Relaxed structures: LuTlSe2

One point defect at a time was put into LuTlSe2: Se vacancy; O interstitial; Cu interstitial. The perfect cell has 28 atoms. Its lattice was held, and the atoms relaxed.

A neutral Se vacancy in LuTlSe2 (R-3m), 28-atom cell, relaxed in r2SCAN:
{"group": "R3", "cell": {"a": 10.801, "c": 23.28}, "sites": [["Lu", "3a", 0, 0, 0.0006], ["Lu", "9b", 0.0503, 0.7969, 0.6644], ["Lu", "9b", 0.1393, 0.4286, 0.0019], ["Se", "3a", 0, 0, 0.2691], ["Se", "9b", 0.0451, 0.807, 0.4014], ["Se", "9b", 0.0532, 0.8145, 0.9336], ["Se", "9b", 0.1454, 0.4279, 0.7347], ["Se", "9b", 0.1482, 0.4351, 0.2722], ["Tl", "3a", 0, 0, 0.5032], ["Tl", "9b", 0.0597, 0.8164, 0.1701], ["Tl", "9b", 0.1638, 0.4539, 0.4858]]}

A neutral Se vacancy in LuTlSe2 (R-3m), 28-atom cell, relaxed in PBEsol:
{"group": "R3", "cell": {"a": 10.648, "c": 22.905}, "sites": [["Lu", "3a", 0, 0, 0.9988], ["Lu", "9b", 0.0441, 0.2382, 0.6647], ["Lu", "9b", 0.1315, 0.7164, 0.0023], ["Se", "3a", 0, 0, 0.732], ["Se", "9b", 0.0459, 0.2324, 0.3967], ["Se", "9b", 0.0513, 0.2395, 0.9305], ["Se", "9b", 0.1402, 0.7121, 0.2639], ["Se", "9b", 0.1475, 0.7192, 0.7341], ["Tl", "3a", 0, 0, 0.4977], ["Tl", "9b", 0.0433, 0.212, 0.18], ["Tl", "9b", 0.1491, 0.7248, 0.4966]]}

A neutral O interstitial in LuTlSe2 (R-3m), 28-atom cell, relaxed in r2SCAN:
29
Lattice="-4.0826 -4.7141 -7.7598 -6.1238 1.1785 7.7598 -2.0413 5.8927 -7.7598" pbc="T T T"
Se -6.075 0.952 -9.243
Lu -4.032 2.247 -7.847
Lu -8.049 2.301 -7.792
Lu -6.195 -1.434 -7.535
Se -10.196 3.502 -6.399
Se -4.008 -0.176 -6.314
Se -6.002 3.527 -6.289
Se -2.038 3.569 -6.321
Se -8.199 0.027 -6.183
Se -6.709 -3.183 -5.276
Tl -2.037 1.096 -4.067
Tl -6.022 1.14 -3.959
Tl -10.21 1.266 -4.034
Tl -8.071 4.67 -4.043
Tl -3.912 -2.526 -3.86
Tl -3.956 4.573 -3.8
Tl -8.002 -2.313 -3.262
Se -9.952 -1.219 -1.931
Se -1.981 -1.341 -1.696
Se -6.016 5.836 -1.668
Se -5.933 -1.21 -1.596
Se -8.084 2.317 -1.635
Se -4.092 2.337 -1.53
Lu -8.007 -0.013 -0.086
Lu -6.109 3.488 -0.002
Lu -3.65 0.127 0.093
O -1.705 1.13 0.221
Se -6.096 1.144 1.503
Lu -6.127 1.163 7.553

A neutral O interstitial in LuTlSe2 (R-3m), 28-atom cell, relaxed in PBEsol:
29
Lattice="-4.0247 -4.6473 -7.635 -6.0371 1.1618 7.635 -2.0124 5.8092 -7.635" pbc="T T T"
Se -5.982 0.951 -9.134
Lu -3.963 2.215 -7.711
Lu -7.933 2.274 -7.672
Lu -6.083 -1.4 -7.462
Se -10.042 3.449 -6.251
Se -3.951 -0.163 -6.167
Se -5.913 3.47 -6.153
Se -1.994 3.509 -6.176
Se -8.064 0.02 -6.065
Se -6.601 -3.146 -5.273
Tl -2.012 1.083 -3.959
Tl -7.963 4.592 -3.958
Tl -5.939 1.117 -3.906
Tl -10.051 1.247 -3.945
Tl -3.878 -2.488 -3.797
Tl -3.907 4.526 -3.773
Tl -7.941 -2.254 -3.264
Se -9.869 -1.162 -1.852
Se -1.946 -1.324 -1.695
Se -5.923 5.745 -1.665
Se -5.832 -1.175 -1.58
Se -7.963 2.283 -1.634
Se -4.033 2.304 -1.558
Lu -7.895 -0.015 -0.075
Lu -6.009 3.433 -0.002
Lu -3.648 0.104 0.079
O -1.689 1.086 0.241
Se -6.004 1.13 1.522
Lu -6.012 1.122 7.447

A neutral Cu interstitial in LuTlSe2 (R-3m), 28-atom cell, relaxed in r2SCAN:
{"group": "R3", "cell": {"a": 10.801, "c": 23.28}, "sites": [["Cu", "3a", 0, 0, 0.4607], ["Lu", "3a", 0, 0, 0.8666], ["Lu", "9b", 0.0518, 0.8078, 0.5349], ["Lu", "9b", 0.1432, 0.4274, 0.8652], ["Se", "3a", 0, 0, 0.1331], ["Se", "3a", 0, 0, 0.5984], ["Se", "9b", 0.0472, 0.8099, 0.2647], ["Se", "9b", 0.0472, 0.8099, 0.8003], ["Se", "9b", 0.141, 0.4295, 0.5994], ["Se", "9b", 0.1426, 0.4269, 0.1323], ["Tl", "3a", 0, 0, 0.3457], ["Tl", "9b", 0.0444, 0.8083, 0.0334], ["Tl", "9b", 0.1452, 0.4336, 0.3664]]}

A neutral Cu interstitial in LuTlSe2 (R-3m), 28-atom cell, relaxed in PBEsol:
{"group": "R3", "cell": {"a": 10.648, "c": 22.905}, "sites": [["Cu", "3a", 0, 0, 0.5389], ["Lu", "3a", 0, 0, 0.1329], ["Lu", "9b", 0.049, 0.2393, 0.8013], ["Lu", "9b", 0.1428, 0.7186, 0.1323], ["Se", "3a", 0, 0, 0.3992], ["Se", "3a", 0, 0, 0.8683], ["Se", "9b", 0.0446, 0.2375, 0.0654], ["Se", "9b", 0.0498, 0.2428, 0.5365], ["Se", "9b", 0.1422, 0.7146, 0.4002], ["Se", "9b", 0.1434, 0.7134, 0.8681], ["Tl", "3a", 0, 0, 0.6547], ["Tl", "9b", 0.0452, 0.2332, 0.3001], ["Tl", "9b", 0.1412, 0.7098, 0.6335]]}
